Relaxed structures: Nb2Ti2CN3

A uniaxial stress strained Nb2Ti2CN3 along [001]. Positive strain is tensile. Indices refer to the conventional cell of the ordered crystal (Cmmm). On the tetragonal axes of the simpler crystal in which C and N aren't told apart, [001] is of the type <100>. The atoms and the rest of the lattice relaxed, so that the only stress is the imposed one.

Nb2Ti2CN3 (Cmmm), relaxed in TPSS (VASP):
{"group": "Cmmm", "cell": {"a": 6.186, "b": 8.772, "c": 3.101}, "sites": [["C", "2d", 0, 0, 0.5], ["N", "2c", 0, 0.5, 0.5], ["N", "4e", 0.25, 0.25, 0], ["Nb", "4j", 0, 0.2413, 0.5], ["Ti", "4g", 0.2454, 0, 0]]}

Nb2Ti2CN3 (Cmmm), relaxed in PBE (SIESTA):
{"group": "Cmmm", "cell": {"a": 6.177, "b": 8.775, "c": 3.091}, "sites": [["C", "2d", 0, 0, 0.5], ["N", "2c", 0, 0.5, 0.5], ["N", "4e", 0.25, 0.25, 0], ["Nb", "4j", 0, 0.2413, 0.5], ["Ti", "4g", 0.2451, 0, 0]]}

Nb2Ti2CN3 (Cmmm), -0.75% uniaxial strain along [001], relaxed in PBEsol (VASP):
{"group": "Cmmm", "cell": {"a": 6.125, "b": 8.667, "c": 3.034}, "sites": [["C", "2d", 0, 0, 0.5], ["N", "2c", 0, 0.5, 0.5], ["N", "4e", 0.25, 0.25, 0], ["Nb", "4j", 0, 0.2427, 0.5], ["Ti", "4g", 0.246, 0, 0]]}

Nb2Ti2CN3 (Cmmm), -0.75% uniaxial strain along [001], relaxed in TPSS (VASP):
{"group": "Cmmm", "cell": {"a": 6.209, "b": 8.78, "c": 3.078}, "sites": [["C", "2d", 0, 0, 0.5], ["N", "2c", 0, 0.5, 0.5], ["N", "4e", 0.25, 0.25, 0], ["Nb", "4j", 0, 0.2411, 0.5], ["Ti", "4g", 0.2458, 0, 0]]}

Nb2Ti2CN3 (Cmmm), -0.75% uniaxial strain along [001], relaxed in PBE (SIESTA):
{"group": "Cmmm", "cell": {"a": 6.198, "b": 8.783, "c": 3.068}, "sites": [["C", "2d", 0, 0, 0.5], ["N", "2c", 0, 0.5, 0.5], ["N", "4e", 0.25, 0.25, 0], ["Nb", "4j", 0, 0.2411, 0.5], ["Ti", "4g", 0.2453, 0, 0]]}

Nb2Ti2CN3 (Cmmm), -1.5% uniaxial strain along [001], relaxed in PBEsol (VASP):
{"group": "Cmmm", "cell": {"a": 6.149, "b": 8.675, "c": 3.012}, "sites": [["C", "2d", 0, 0, 0.5], ["N", "2c", 0, 0.5, 0.5], ["N", "4e", 0.25, 0.25, 0], ["Nb", "4j", 0, 0.2426, 0.5], ["Ti", "4g", 0.2465, 0, 0]]}

Nb2Ti2CN3 (Cmmm), -1.5% uniaxial strain along [001], relaxed in TPSS (VASP):
{"group": "Cmmm", "cell": {"a": 6.234, "b": 8.788, "c": 3.055}, "sites": [["C", "2d", 0, 0, 0.5], ["N", "2c", 0, 0.5, 0.5], ["N", "4e", 0.25, 0.25, 0], ["Nb", "4j", 0, 0.241, 0.5], ["Ti", "4g", 0.2463, 0, 0]]}

Nb2Ti2CN3 (Cmmm), -1.5% uniaxial strain along [001], relaxed in PBE (SIESTA):
{"group": "Cmmm", "cell": {"a": 6.218, "b": 8.793, "c": 3.045}, "sites": [["C", "2d", 0, 0, 0.5], ["N", "2c", 0, 0.5, 0.5], ["N", "4e", 0.25, 0.25, 0], ["Nb", "4j", 0, 0.2408, 0.5], ["Ti", "4g", 0.2457, 0, 0]]}

Nb2Ti2CN3 (Cmmm), -2.25% uniaxial strain along [001], relaxed in PBEsol (VASP):
{"group": "Cmmm", "cell": {"a": 6.172, "b": 8.683, "c": 2.989}, "sites": [["C", "2d", 0, 0, 0.5], ["N", "2c", 0, 0.5, 0.5], ["N", "4e", 0.25, 0.25, 0], ["Nb", "4j", 0, 0.2425, 0.5], ["Ti", "4g", 0.2469, 0, 0]]}

Nb2Ti2CN3 (Cmmm), -2.25% uniaxial strain along [001], relaxed in TPSS (VASP):
{"group": "Cmmm", "cell": {"a": 6.257, "b": 8.795, "c": 3.031}, "sites": [["C", "2d", 0, 0, 0.5], ["N", "2c", 0, 0.5, 0.5], ["N", "4e", 0.25, 0.25, 0], ["Nb", "4j", 0, 0.2408, 0.5], ["Ti", "4g", 0.2467, 0, 0]]}

Nb2Ti2CN3 (Cmmm), -2.25% uniaxial strain along [001], relaxed in PBE (SIESTA):
{"group": "Cmmm", "cell": {"a": 6.239, "b": 8.801, "c": 3.021}, "sites": [["C", "2d", 0, 0, 0.5], ["N", "2c", 0, 0.5, 0.5], ["N", "4e", 0.25, 0.25, 0], ["Nb", "4j", 0, 0.2407, 0.5], ["Ti", "4g", 0.2461, 0, 0]]}

Nb2Ti2CN3 (Cmmm), -2.25% uniaxial strain along [001], other dimensions held, relaxed in PBEsol (VASP):
{"group": "Cmmm", "cell": {"a": 6.104, "b": 8.66, "c": 2.989}, "sites": [["C", "2d", 0, 0, 0.5], ["N", "2c", 0, 0.5, 0.5], ["N", "4e", 0.25, 0.25, 0], ["Nb", "4j", 0, 0.2426, 0.5], ["Ti", "4g", 0.2472, 0, 0]]}

Nb2Ti2CN3 (Cmmm), -2.25% uniaxial strain along [001], other dimensions held, relaxed in TPSS (VASP):
{"group": "Cmmm", "cell": {"a": 6.186, "b": 8.77, "c": 3.031}, "sites": [["C", "2d", 0, 0, 0.5], ["N", "2c", 0, 0.5, 0.5], ["N", "4e", 0.25, 0.25, 0], ["Nb", "4j", 0, 0.2409, 0.5], ["Ti", "4g", 0.2469, 0, 0]]}

Nb2Ti2CN3 (Cmmm), -2.25% uniaxial strain along [001], other dimensions held, relaxed in PBE (SIESTA):
{"group": "Cmmm", "cell": {"a": 6.176, "b": 8.773, "c": 3.021}, "sites": [["C", "2d", 0, 0, 0.5], ["N", "2c", 0, 0.5, 0.5], ["N", "4e", 0.25, 0.25, 0], ["Nb", "4j", 0, 0.2409, 0.5], ["Ti", "4g", 0.2463, 0, 0]]}
